Ba2Au3Sn4As (P-4m2)

The starting structure is a calculated one from the Alexandria database (agm004526910).

How was it computed?
r2SCAN: meta-GGA DFT (our DFT code), gave the structure
PBEsol: plane-wave DFT (our DFT code), relaxed for itself
PET-MAD-S 1.6: machine-learned potential, relaxed for itself

Computing times, on virtual CPUs of a shared AMD EPYC server
Method | k-points | One run
r2SCAN (our DFT code) | 7×7×3 | 86 s on 1 CPU
PBEsol (our DFT code) | 7×7×3 | 42 s on 1 CPU
rMS-RPBEl (VASP) | 7×7×3 | not given
r2SCAN+SOC (our DFT code) | 7×7×3 | 1.7 min on 2 CPUs
HSE06 (our DFT code) | 7×7×3 | 66 s on 8 CPUs
HISS (our DFT code) | 7×7×3 | 62 s on 8 CPUs
PET-MAD-S 1.6 | n/a | under 1 s on 1 CPU
One run is the wall time to compute the 10-atom cell from scratch, at fixed geometry with those k-points, plus any analysis of its bands, orbitals and charges, which differs between methods.

r2SCAN: This metal's shear constants change too much with the k-mesh or smearing to give. The density of states is a broadened average over interpolated bands, and can be 20% or more from the value at the Fermi level itself.

What does the calculation predict?
Property | Method and value
Formation energy (eV/atom) | r2SCAN gives −0.612, PBEsol gives −0.611, PET-MAD-S 1.6 gives −0.600
Volume per atom (Å³) | r2SCAN gives 26.70, PBEsol gives 25.89, PET-MAD-S 1.6 gives 26.78
Bulk modulus (GPa) | r2SCAN gives 62, PBEsol gives 66, PET-MAD-S 1.6 gives 58
Density of states at E_F (states/eV per atom) | r2SCAN gives 0.39, PBEsol gives 0.40

It has no band gap in r2SCAN. It has none in HSE06 or HISS either.

What is known of its stability?
At 0 K, PBEsol finds no imaginary vibration at the zone centre.

Where are the atoms?
The crystal is tetragonal (P-4m2). Its primitive cell in JSON:
{"lattice_angstrom": [[4.9688, 0.0, 0.0], [0.0, 4.9688, 0.0], [0.0, 0.0, 10.8136]], "species": ["As", "Sn", "Sn", "Sn", "Sn", "Ba", "Ba", "Au", "Au", "Au"], "fractional": [[0.5, 0.5, 0.0], [0.5, 0.5, 0.5], [0.0, 0.0, 0.5], [0.0, 0.5, 0.8773], [0.5, 0.0, 0.1227], [0.0, 0.5, 0.2416], [0.5, 0.0, 0.7584], [0.0, 0.0, 0.0], [0.0, 0.5, 0.6252], [0.5, 0.0, 0.3748]]}